Relaxed structures: InBP2

Films of InBP2 with (11-20) faces were cut to different thicknesses. Each has the bulk's composition, and bare surfaces. Indices refer to the conventional cell of the ordered crystal (P3m1). The in-plane lattice was held at the bulk's, and all atoms relaxed.

The (11-20) surface of InBP2 (P3m1), 3.6 Å film, relaxed in r2SCAN (VASP):
8
Lattice="6.3092 0 0 0 6.311 0 0 0 14.7995" pbc="T T F"
P 5.051 3.027 6.095
P 2.563 1.199 6.897
B 3.403 2.913 7.057
In 0.086 1.275 7.178
In 0.086 4.431 7.622
B 3.403 6.069 7.742
P 2.563 4.355 7.903
P 5.051 6.183 8.705

The (11-20) surface of InBP2 (P3m1), 5.4 Å film, relaxed in r2SCAN (VASP):
12
Lattice="6.3092 0 0 0 6.311 0 0 0 16.599" pbc="T T F"
P 5.017 3.289 6.158
In 0.15 1.29 6.539
P 2.686 1.037 6.571
B 3.375 2.839 6.988
B 3.172 0.036 8.299
P 5.165 0.027 8.299
In 6.245 4.102 8.299
P 2.584 4.17 8.299
B 3.375 2.839 9.611
P 2.686 1.037 10.028
In 0.15 1.29 10.06
P 5.017 3.289 10.441

The (11-20) surface of InBP2 (P3m1), 7.2 Å film, relaxed in r2SCAN (VASP):
16
Lattice="6.3092 0 0 0 6.311 0 0 0 18.3985" pbc="T T F"
P 4.996 3.265 6.028
In 0.121 1.325 6.605
P 2.646 1.074 6.751
B 3.419 2.871 7.013
In 0.022 4.146 8.041
P 5.19 0.018 8.307
P 2.616 4.164 8.296
B 3.198 6.277 8.371
B 3.198 3.122 10.028
P 2.616 1.008 10.103
P 5.19 3.174 10.091
In 0.022 0.991 10.357
B 3.419 6.026 11.386
P 2.646 4.229 11.648
In 0.121 4.48 11.794
P 4.996 0.11 12.371
